Relaxed structures: SrHg

In SrHg, a fraction x of the Sr atoms was replaced by Ba. Every composition used one cell of 6 atoms with 3 of these sites, and the atoms and the lattice relaxed.

SrHg (R-3m), relaxed in PBEsol+D3(BJ) (GPAW):
{"group": "R-3m", "cell": {"a": 5.444, "c": 6.672}, "sites": [["Hg", "3a", 0, 0, 0], ["Sr", "3b", 0, 0, 0.5]]}

BaSr2Hg3 (P-3m1), relaxed in PBEsol+D3(BJ) (GPAW):
{"group": "P-3m1", "cell": {"a": 5.532, "c": 6.778}, "sites": [["Ba", "1a", 0, 0, 0], ["Hg", "1b", 0, 0, 0.5], ["Hg", "2d", "1/3", "2/3", 0.1766], ["Sr", "2d", "1/3", "2/3", 0.6664]]}

BaHg (R-3m), relaxed in PBEsol (VASP) (doubtful):
{"group": "R-3m", "cell": {"a": 5.779, "c": 7.087}, "sites": [["Ba", "3b", 0, 0, 0.5], ["Hg", "3a", 0, 0, 0]]}
